Computed properties of HfTi3Pt6 (Amm2)

HfTi3Pt6 was derived from Hf2Pt3 (I4/mmm) by replacing 75% of the Hf by Ti in an ordered pattern.

VASP relaxed the cell in r2SCAN, with PBE PAW potentials (Ti_sv, Hf_pv, Pt), a 450 eV cutoff, Gaussian smearing of 0.1 eV. That geometry also served for optPBE-vdW (VASP). A copy was also relaxed with PBEsol (VASP) and the machine-learned potential MACE-MPA-0.

Computing times, on virtual CPUs of a shared Intel Xeon server
Method | k-points | One run
r2SCAN (VASP) | 6×7×7 | not given
r2SCAN (GPAW) | 6×7×7 | 8.2 min on 8 CPUs
PBEsol (VASP) | 6×7×7 | not given
optPBE-vdW (VASP) | 6×7×7 | not given
MACE-MPA-0 | n/a | under 1 s on 1 CPU
One run is the wall time to compute the 10-atom cell from scratch, at fixed geometry with those k-points, plus any analysis of its bands, orbitals and charges, which differs between methods.

optPBE-vdW is a nonlocal van der Waals functional whose exchange was fitted to molecular dimers. The density of states is a broadened average over interpolated bands, and can be 20% or more from the value at the Fermi level itself.

data_HfTi3Pt6
_symmetry_space_group_name_H-M 'Amm2'
_symmetry_Int_Tables_number 38
_cell_length_a 4.749
_cell_length_b 4.741
_cell_length_c 14.382
_cell_angle_alpha 90
_cell_angle_beta 90
_cell_angle_gamma 90
loop_
_atom_site_label
_atom_site_fract_x
_atom_site_fract_y
_atom_site_fract_z
Ti1 0 0 0.6134
Ti2 0.5 0 0.1102
Ti3 0.5 0 0.8893
Hf1 0 0 0.3939
Pt1 0 0 0.9998
Pt2 0.5 0 0.5018
Pt3 0 0 0.8037
Pt4 0.5 0 0.305
Pt5 0.5 0 0.6932
Pt6 0 0 0.1897

At 0 K, MACE-MPA-0 finds it unstable, with imaginary vibration at the zone centre (down to 49i cm⁻¹). Its r2SCAN energy of mixing from Hf2Pt3 and Ti2Pt3 in the I4/mmm structure is +8 meV/atom.

Property | r2SCAN | PBEsol | MACE-MPA-0 | optPBE-vdW
Formation energy (eV/atom) | −1.045 | −0.955 | −0.955 | n/a
Volume per atom (Å³) | 16.19 | 15.85 | 16.51 | n/a
Density of states within 0.4 eV of E_F (states/eV per atom) | 0.59 | 0.66 | n/a | 0.69

It has no band gap in r2SCAN, and the states at the Fermi level are mainly Ti d and Pt d.